Computed properties of K6CTe (P-6m2)

K6CTe was built from Li6CS (P-6m2; itself made from Li3Sb by substitution) by replacing S by Se, then replacing Li by K, then replacing Se by Te.

The geometry is from PBEsol (VASP, 520 eV cutoff) under symmetry constraints. Values from the machine-learned potential MACE-MPA-0 follow a separate relaxation.

Computing times, on virtual CPUs of a shared server
Method | k-points | One run
PBEsol (VASP) | 8×8×4 | 4 min on 1 CPU
r2SCAN (VASP) | 8×8×4 | 7 min on 2 CPUs
MACE-MPA-0 | n/a | under 1 s on 1 CPU
One run is the wall time to compute the 8-atom cell from scratch, at fixed geometry with those k-points, plus any analysis of its bands, orbitals and charges, which differs between methods.

A machine-learned potential finds that this structure, once disturbed, distorts and gains at least 77 meV per atom. The density of states is a broadened average over interpolated bands, and can be 20% or more from the value at the Fermi level itself. The orbitals' densities at the program's own Fermi level add up to more than the PBEsol density of states. Two such values in three are over 10% too low, and some by half. The formation energy's elemental references include diamond-cubic C.

The crystal is hexagonal (P-6m2). Its primitive cell in POSCAR format:
K6CTe
1.0
5.8503 0 0
-2.9251 5.0665 0
0 0 10.2386
K C Te
6 1 1
Direct
0.3333 0.6667 0.7144
0.6667 0.3333 0.1584
0 0 0
0 0 0.5
0.3333 0.6667 0.2856
0.6667 0.3333 0.8416
0.3333 0.6667 0
0.6667 0.3333 0.5

At 0 K, MACE-MPA-0 finds it unstable, with imaginary vibration at the zone centre (down to 50i cm⁻¹). In PBEsol it is unstable against its elements.

Method | Formation energy (eV/atom) | Volume per atom (Å³) | Density of states at E_F (states/eV per atom)
PBEsol | 0.297 | 37.93 | 0.42
MACE-MPA-0 | 0.222 | 40.62 | n/a

It has no band gap in PBEsol, and the states at the Fermi level are mainly C p.